Orthorhombic RuIrZnPt from first principles

This crystal was derived from RuIrRhPt (Pmm2) by replacing Rh by Zn.

r2SCAN: meta-GGA DFT (our DFT code), gave the structure
PBEsol: plane-wave DFT (our DFT code), relaxed for itself

Computing times, on virtual CPUs of a shared AMD EPYC server
Method | k-points | One run
r2SCAN (our DFT code) | 13×9×7 | 56 s on 1 CPU
PBEsol (our DFT code) | 13×9×7 | 31 s on 1 CPU
rSCAN (VASP) | 13×9×7 | not given
HSE06 (our DFT code) | 11×7×6 | 1.8 min on 2 CPUs
HSE12s+SOC (our DFT code) | 11×7×6 | 2.9 min on 8 CPUs
PBEsol+DMFT (w2dynamics) | 18×12×8 | not given
One run is the wall time to compute the 4-atom cell from scratch, at fixed geometry with those k-points, plus any analysis of its bands, orbitals and charges, which differs between methods. DMFT's k-points and times are for primitive cells, which can have fewer atoms, and one run covers its bands and all the iterations of its loop.

The plasma energy is the unscreened one, from the bands' slopes on the Fermi surface, which was sampled on a fine grid of its own, and not on the k-mesh. It is not the plasmon's energy, which is shifted by transitions between bands. Among metals that have been measured, Drude fits to optical data mostly come within 10% of such values for simple and noble metals. They are up to about 40% lower for transition metals and their compounds, and lower still for strongly correlated ones. The mean over directions is a root mean square. Spin-orbit coupling can matter with Ir and Pt: in tests on metals with 5d elements, it lowered the plasma energy by 5% typically and 17% at most. The resistivity is only the part that phonons cause in a perfect, ordered crystal, by the Boltzmann equation with harmonic phonons and no thermal expansion. In tests, half of 74 compounds measured 1.1 to 2 times r2SCAN's value, or 1.2 to 2.1 times PBEsol's, in part from their defects. A quarter measured more, carbides often several times as much, and a few about a third less than was computed. Spin-orbit coupling is left out, and can matter with Ir or Pt: in tests with Ta, W, Re, Ir and Pt, leaving it out put the resistivity 4 to 36% low. The mean over directions is the inverse of the mean conductivity, and is near a polycrystal's value.

The crystal is orthorhombic (Pmm2). Its primitive cell in JSON:
{"lattice_angstrom": [[2.7339, 0.0, 0.0], [0.0, 3.7653, 0.0], [0.0, 0.0, 5.5263]], "species": ["Ru", "Zn", "Ir", "Pt"], "fractional": [[0.0, 0.0, 0.9856], [0.5, 0.5, 0.2624], [0.5, 0.5, 0.782], [0.0, 0.0, 0.4867]]}

At 0 K, r2SCAN finds no imaginary vibration in a supercell of 160 atoms.

Property | r2SCAN | PBEsol
Formation energy (eV/atom) | −0.130 | −0.099
Volume per atom (Å³) | 14.22 | 14.01
Resistivity from phonons at 300 K (mean over directions), in μΩ cm | 15.4 | 14.2
Drude plasma energy (mean over directions), in eV | 4.75 | 4.67

It has no band gap in r2SCAN, and the states at the Fermi level are mainly Ru d and Ir d. It has none in HSE06 or HSE12s+SOC either. Dynamical mean-field theory (PBEsol+DMFT in w2dynamics; U = 4.7 eV and J = 0.62 eV on Ru d) describes the paramagnet at 600 K. Such results depend on U and J. The paramagnet is a Fermi liquid. It has a mass enhancement of 1.1 and no large unscreened d moment.